Crystal record: AgMnRhO4 (Imma)

The starting structure is that of LiRhTiO4 (Imma), with Ti replaced by Mn, and Li replaced by Ag.

Method
VASP relaxed the atoms and the lattice in PBE+U, with PBE PAW potentials (O, Mn_pv, Rh_pv, Ag), a 520 eV cutoff, Gaussian smearing of 0.05 eV, U = 3.9 eV on Mn d and 5×5×5 k-points along the computed cell's own vectors. r2SCAN was run once at that geometry, with no U, from the same starting spins. The spins are collinear and spin–orbit coupling is left out, so no moment has an orbital part. An atom's moment is the part within a sphere round it, so the atoms' moments needn't add up to the cell's. In a test, such moments on V to Ni lay typically 0.2 to 0.4 μB from measured ordered moments. In a test, a search of spin orders like the one below ended with antiparallel spins for three in four known antiferromagnets, and with parallel ones for seven in eight ferromagnets.

Computing times, on virtual CPUs of a shared Intel Xeon server
Method | k-points | Work | Runs | Total CPU time
PBE+U (VASP) | 5×5×5 | 1 cell of 14 atoms, relaxed | 7 | 4.4 h
r2SCAN (VASP) | 5×5×5 | 1 cell of 14 atoms, fixed geometry | 1 | 26 min
A total includes any relaxation, mostly from another method's geometry, and further runs for band edges, spin states, other properties or references, whose cells and meshes can differ.

In a metal, r2SCAN tends to overstate moments. The PBE+U formation energy is against the pure elements, each relaxed by the same method but with no U on Mn. It includes the fitted corrections of Wang et al. (2021) that the Materials Project uses: −0.687 eV for each O and −1.668 eV for each Mn. In a test on known compounds, such values lay typically 0.05 eV per atom from measured enthalpies, and over 0.18 in one case of ten. It doesn't show whether the crystal is stable against other compounds.

Structure
The crystal is orthorhombic, Imma (No. 74), with a = 6.075 Å, b = 6.292 Å, c = 9.094 Å. These and the sites are of the conventional cell, and the computed one has 14 atoms.

Element | Site | Position | Spin moment in PBE+U (μB) | Spin moment in r2SCAN (μB)
O | 8h | 0, 0.0441, 0.2253 | −0.12 | −0.07
O | 8i | 0.2097, 1/4, 0.0117 | −0.12 | −0.11
Mn | 4c | 1/4, 1/4, 1/4 | 3.97 | 3.66
Rh | 4a | 0, 0, 0 | −0.39 | −0.26
Ag | 4e | 0, 1/4, 0.6380 | −0.14 | −0.11

Results
Net spin moment of the 14-atom cell: PBE+U gives 6.03 μB, r2SCAN gives 6.00 μB
Formation energy: PBE+U gives −1.293 eV/atom
Volume: PBE+U gives 12.41 Å³ per atom

In PBE+U the state given has antiparallel spins that don't cancel, and no gap or one of under 0.1 eV. Its spins started with sizes of 5 μB on Mn and 1 μB on Rh. The crystal was first relaxed from a start with parallel spins, and two other patterns of signs were then tried at that geometry. The first state is the one given. The nearest other had antiparallel spins that cancel, and lay 10 meV per atom of Mn or Rh above it. So small a difference leaves the true order open. The relaxation kept the symmetry of the atoms and their starting spins. Any distortions of under 0.02 Å were then averaged out.